Computed properties of Ta2PSbS2 (Cm)

The starting structure is that of TaS (P-6m2), with 1/3 of the Ta replaced by Sb and 1/3 of the S replaced by P in one ordered arrangement.

How was it computed?
The geometry is from PBE (GPAW, 550 eV cutoff) under symmetry constraints. Values from the machine-learned potential PET-OMAD-S follow a separate relaxation.

Computing times, on virtual CPUs of a shared server
Method | k-points | One run
PBE (GPAW) | 12×12×5 | 3.9 min on 6 CPUs
MS2 (VASP) | 12×12×5 | not given
PET-OMAD-S | n/a | under 1 s on 1 CPU
One run is the wall time to compute the 6-atom cell from scratch, at fixed geometry with those k-points, plus any analysis of its bands, orbitals and charges, which differs between methods.

The density of states is a broadened average over interpolated bands, and can be 20% or more from the value at the Fermi level itself. The formation energy's elemental references include orthorhombic P and the S8 molecule. The k-mesh alone can make changes of about 3% in the density of states, so its trend here is hardly resolved.

Where are the atoms?
The crystal is monoclinic (Cm). Its primitive cell in POSCAR format:
Ta2PSbS2
1.0
1.6502 -4.4276 0
-1.6502 -4.4276 0
0 -1.0664 -8.0257
P S Sb Ta
1 2 1 2
Direct
0.8321 0.8321 0.848
0.5858 0.5858 0.587
0.0809 0.0809 0.1225
0.8409 0.8409 0.3887
0.1184 0.1184 0.8139
0.3752 0.3752 0.0733

What does the calculation predict?
Property | Method and value
Formation energy (eV/atom) | PBE gives −0.605, PET-OMAD-S gives −0.717
Volume per atom (Å³) | PBE gives 19.55, PET-OMAD-S gives 18.64
Bulk modulus (GPa) | PET-OMAD-S gives 90
Density of states at E_F (states/eV per atom) | PBE gives 0.34
Shear modulus (GPa) | PET-OMAD-S gives 53
Debye temperature from elasticity (K) | PET-OMAD-S gives 309
Highest phonon at Γ (cm⁻¹) | PET-OMAD-S gives 404

It has no band gap in PBE, and the states at the Fermi level are mainly Ta d.

What is known of its stability?
At 0 K, local-orbital AM05 in the program SIESTA finds no imaginary vibration at the zone centre.